Crystal record: V3WS8 (Imm2)

V3WS8 was modelled from WS2 (P63/mmc) by replacing 75% of the W by Mo in an ordered pattern, then replacing Mo by V.

Method
Structure relaxed by PBE+D3(BJ) in the program VASP.

Computing times, on virtual CPUs of a shared server
Method | k-points | Work | Runs | Total CPU time
PBE+D3(BJ) (VASP) | 10×10×10 | 5 cells of 12 atoms, relaxed | 32 | 18 h
This crystal was computed as one of a series. A total includes any relaxation, mostly from another method's geometry, and further runs for band edges, spin states, other properties or references, whose cells and meshes can differ.

The formation energy's elemental references include the S8 molecule. The density of states is a broadened average over interpolated bands, and can be 20% or more from the value at the Fermi level itself. The spins were started parallel, and another order may lie lower.

Properties
Method | Formation energy (eV/atom) | Spin moment per atom (μB) | Volume per atom (Å³) | Density of states within 0.4 eV of E_F (states/eV per atom)
PBE+D3(BJ) | −0.973 | 0.14 | 16.68 | 0.48

It has no band gap in PBE+D3(BJ), and the states at the Fermi level are mainly V d.

Structure
data_V3WS8
_symmetry_space_group_name_H-M 'Imm2'
_symmetry_Int_Tables_number 44
_cell_length_a 3.14
_cell_length_b 23.406
_cell_length_c 5.446
_cell_angle_alpha 90
_cell_angle_beta 90
_cell_angle_gamma 90
loop_
_atom_site_label
_atom_site_fract_x
_atom_site_fract_y
_atom_site_fract_z
S1 0 0.4353 0.6745
S2 0 0.0653 0.6606
S3 0 0.3134 0.3331
S4 0 0.1868 0.3321
V1 0 0.2499 0.6658
V2 0 0 0.3303
W1 0 0.5 0.3373